Relaxed structures: Zr

Films of Zr with (0001) faces were cut to different thicknesses. Each has the bulk's composition, and bare surfaces. The in-plane lattice was held at the bulk's, and all atoms relaxed.

Zr (P63/mmc), relaxed in revPBE (VASP):
{"group": "P6_3/mmc", "cell": {"a": 3.254, "c": 5.195}, "sites": [["Zr", "2c", "1/3", "2/3", 0.25]]}

The (0001) surface of Zr (P63/mmc), 7.8 Å film, relaxed in PBE (GPAW):
3
Lattice="3.2273 0 0 -1.6137 2.7949 0 0 0 18.172" pbc="T T F"
Zr 1.614 0.932 6.596
Zr 0 1.863 9.086
Zr 1.614 0.932 11.576

The (0001) surface of Zr (P63/mmc), 7.8 Å film, relaxed in revPBE (VASP):
3
Lattice="3.2538 0 0 -1.6269 2.8179 0 0 0 18.172" pbc="T T F"
Zr 1.627 0.939 6.589
Zr 0 1.879 9.086
Zr 1.627 0.939 11.583

The (0001) surface of Zr (P63/mmc), 10.3 Å film, relaxed in PBE (GPAW):
4
Lattice="3.2273 0 0 -1.6137 2.7949 0 0 0 20.7579" pbc="T T F"
Zr 1.614 0.932 6.617
Zr 0 1.863 9.033
Zr 1.614 0.932 11.725
Zr 0 1.863 14.141

The (0001) surface of Zr (P63/mmc), 10.3 Å film, relaxed in revPBE (VASP):
4
Lattice="3.2538 0 0 -1.6269 2.8179 0 0 0 20.7579" pbc="T T F"
Zr 1.627 0.939 6.601
Zr 0 1.879 9.022
Zr 1.627 0.939 11.736
Zr 0 1.879 14.157

The (0001) surface of Zr (P63/mmc), 12.9 Å film, relaxed in PBE (GPAW):
5
Lattice="3.2273 0 0 -1.6137 2.7949 0 0 0 23.3439" pbc="T T F"
Zr 1.614 0.932 6.621
Zr 0 1.863 9.032
Zr 1.614 0.932 11.672
Zr 0 1.863 14.312
Zr 1.614 0.932 16.723

The (0001) surface of Zr (P63/mmc), 12.9 Å film, relaxed in revPBE (VASP):
5
Lattice="3.2538 0 0 -1.6269 2.8179 0 0 0 23.3439" pbc="T T F"
Zr 1.627 0.939 6.599
Zr 0 1.879 9.016
Zr 1.627 0.939 11.672
Zr 0 1.879 14.327
Zr 1.627 0.939 16.745

The (0001) surface of Zr (P63/mmc), 15.5 Å film, relaxed in PBE (GPAW):
6
Lattice="3.2273 0 0 -1.6137 2.7949 0 0 0 25.9299" pbc="T T F"
Zr 1.614 0.932 6.622
Zr 0 1.863 9.043
Zr 1.614 0.932 11.676
Zr 0 1.863 14.254
Zr 1.614 0.932 16.887
Zr 0 1.863 19.307

The (0001) surface of Zr (P63/mmc), 15.5 Å film, relaxed in revPBE (VASP):
6
Lattice="3.2538 0 0 -1.6269 2.8179 0 0 0 25.9299" pbc="T T F"
Zr 1.627 0.939 6.595
Zr 0 1.879 9.022
Zr 1.627 0.939 11.673
Zr 0 1.879 14.256
Zr 1.627 0.939 16.908
Zr 0 1.879 19.335

The (0001) surface of Zr (P63/mmc), 15.5 Å film, relaxed in PBEsol (SIESTA):
6
Lattice="3.1904 0 0 -1.5952 2.763 0 0 0 25.9299" pbc="T T F"
Zr 1.595 0.921 6.679
Zr 0 1.842 9.086
Zr 1.595 0.921 11.683
Zr 0 1.842 14.247
Zr 1.595 0.921 16.844
Zr 0 1.842 19.251
